Relaxed structures: SnTe

In SnTe, one Sn atom in 16 was replaced by V, As or Pd. All runs used one cell of 32 atoms, in which the atoms and the lattice relaxed.

SnTe (Fm-3m), relaxed in B3LYP:
{"group": "Fm-3m", "cell": {"a": 6.524}, "sites": [["Sn", "4a", 0, 0, 0], ["Te", "4b", 0, 0, 0.5]]}

V substituting for Sn in SnTe (Fm-3m), 1 in 16, spin-polarized, relaxed in PBEsol:
{"group": "Im-3m", "cell": {"a": 12.491}, "sites": [["Sn", "6b", 0, 0, 0.5], ["Sn", "24h", 0, 0.2489, 0.2489], ["Te", "8c", 0.25, 0.25, 0.25], ["Te", "12d", 0, 0.25, 0.5], ["Te", "12e", 0, 0, 0.2314], ["V", "2a", 0, 0, 0]]}

V substituting for Sn in SnTe (Fm-3m), 1 in 16, spin-polarized, relaxed in r2SCAN:
{"group": "Im-3m", "cell": {"a": 12.666}, "sites": [["Sn", "6b", 0, 0, 0.5], ["Sn", "24h", 0, 0.2488, 0.2488], ["Te", "8c", 0.25, 0.25, 0.25], ["Te", "12d", 0, 0.25, 0.5], ["Te", "12e", 0, 0, 0.2359], ["V", "2a", 0, 0, 0]]}

V substituting for Sn in SnTe (Fm-3m), 1 in 16, spin-polarized, relaxed in B3LYP:
{"group": "Im-3m", "cell": {"a": 12.981}, "sites": [["Sn", "6b", 0, 0, 0.5], ["Sn", "24h", 0, 0.2486, 0.2486], ["Te", "8c", 0.25, 0.25, 0.25], ["Te", "12d", 0, 0.25, 0.5], ["Te", "12e", 0, 0, 0.2368], ["V", "2a", 0, 0, 0]]}

V substituting for Sn in SnTe (Fm-3m), 1 in 16, spin-polarized, relaxed in HSE06:
{"group": "Im-3m", "cell": {"a": 12.661}, "sites": [["Sn", "6b", 0, 0, 0.5], ["Sn", "24h", 0, 0.2489, 0.2489], ["Te", "8c", 0.25, 0.25, 0.25], ["Te", "12d", 0, 0.25, 0.5], ["Te", "12e", 0, 0, 0.2372], ["V", "2a", 0, 0, 0]]}

As substituting for Sn in SnTe (Fm-3m), 1 in 16, relaxed in PBEsol:
32
Lattice="-6.2627 -6.2625 6.2625 -6.2623 6.2624 -6.2623 -6.2624 -6.2626 -6.2624" pbc="T T T"
Sn -12.538 -3.124 -9.386
Te -9.407 -3.127 -9.383
Sn -9.41 0.005 -9.386
Te -15.777 -6.258 -6.251
Sn -12.539 -6.258 -6.252
Te -9.298 -6.258 -6.251
As -6.276 -6.257 -6.252
Te -6.275 -3.235 -6.251
Te -12.538 -3.127 -6.251
Sn -9.405 -3.129 -6.252
Te -9.407 0.005 -6.251
Sn -6.276 0.005 -6.252
Te -6.275 3.242 -6.251
Te -6.276 -6.258 -3.228
Sn -12.538 -9.392 -3.118
Te -9.407 -9.389 -3.12
Te -12.538 -6.258 -3.12
Sn -9.405 -6.257 -3.123
Sn -12.538 -3.124 -3.118
Te -9.407 -3.127 -3.12
Sn -6.276 -3.129 -3.123
Te -3.144 -3.127 -3.12
Sn -9.41 0.005 -3.118
Te -6.276 0.005 -3.12
Sn -3.142 0.005 -3.118
Sn -9.41 -9.391 0.011
Te -9.407 -6.258 0.011
Sn -6.276 -6.257 0.01
Sn -9.41 -3.124 0.011
Te -6.276 -3.127 0.011
Sn -3.142 -3.124 0.011
Te -6.276 -6.258 3.251

Pd substituting for Sn in SnTe (Fm-3m), 1 in 16, relaxed in PBEsol:
{"group": "Im-3m", "cell": {"a": 12.451}, "sites": [["Pd", "2a", 0, 0, 0], ["Sn", "6b", 0, 0, 0.5], ["Sn", "24h", 0, 0.2489, 0.2489], ["Te", "8c", 0.25, 0.25, 0.25], ["Te", "12d", 0, 0.25, 0.5], ["Te", "12e", 0, 0, 0.2318]]}

Pd substituting for Sn in SnTe (Fm-3m), 1 in 16, relaxed in r2SCAN:
{"group": "Im-3m", "cell": {"a": 12.612}, "sites": [["Pd", "2a", 0, 0, 0], ["Sn", "6b", 0, 0, 0.5], ["Sn", "24h", 0, 0.2487, 0.2487], ["Te", "8c", 0.25, 0.25, 0.25], ["Te", "12d", 0, 0.25, 0.5], ["Te", "12e", 0, 0, 0.2352]]}

Pd substituting for Sn in SnTe (Fm-3m), 1 in 16, relaxed in HSE06:
{"group": "Im-3m", "cell": {"a": 12.58}, "sites": [["Pd", "2a", 0, 0, 0], ["Sn", "6b", 0, 0, 0.5], ["Sn", "24h", 0, 0.2486, 0.2486], ["Te", "8c", 0.25, 0.25, 0.25], ["Te", "12d", 0, 0.25, 0.5], ["Te", "12e", 0, 0, 0.2351]]}
